Nb2Ru3Ag (R-3m)

This crystal was built from Ti2Co3Ag (R-3m; itself made from TiCo2 by substitution) by replacing Ti by Nb, then replacing Co by Ru.

Method
PBE: plane-wave DFT (VASP), gave the structure
PET-OMat-S: machine-learned potential, relaxed for itself

Computing times, on virtual CPUs of a shared server
Method | k-points | One run
PBE (VASP) | 9×9×9 | 77 s on 2 CPUs
MS2 (VASP) | 9×9×9 | 7.1 min on 4 CPUs
PET-OMat-S | n/a | under 1 s on 1 CPU
One run is the wall time to compute the 6-atom cell from scratch, at fixed geometry with those k-points, plus any analysis of its bands, orbitals and charges, which differs between methods.

A machine-learned potential finds that this structure, once disturbed, distorts and gains at least 95 meV per atom. The density of states is a broadened average over interpolated bands, and can be 20% or more from the value at the Fermi level itself.

Properties
Property | Method and value
Formation energy (eV/atom) | PBE gives 0.270, PET-OMat-S gives 0.233
Volume per atom (Å³) | PBE gives 16.13, PET-OMat-S gives 16.14
Bulk modulus (GPa) | PET-OMat-S gives 214
Density of states at E_F (states/eV per atom) | PBE gives 1.64

It has no band gap in PBE, and the states at the Fermi level are mainly Ru d and Nb d.

Stability
At 0 K, PET-OMat-S finds it unstable, with imaginary vibration at the zone centre (down to 85i cm⁻¹). In PBE it is unstable against its elements.

Structure
The crystal is trigonal, R-3m (No. 166, hexagonal axes), with a = 5.161 Å, c = 12.586 Å. Its sites are Nb 6c (0, 0, 0.3737); Ru 9d (0, 1/2, 1/2); Ag 3a (0, 0, 0).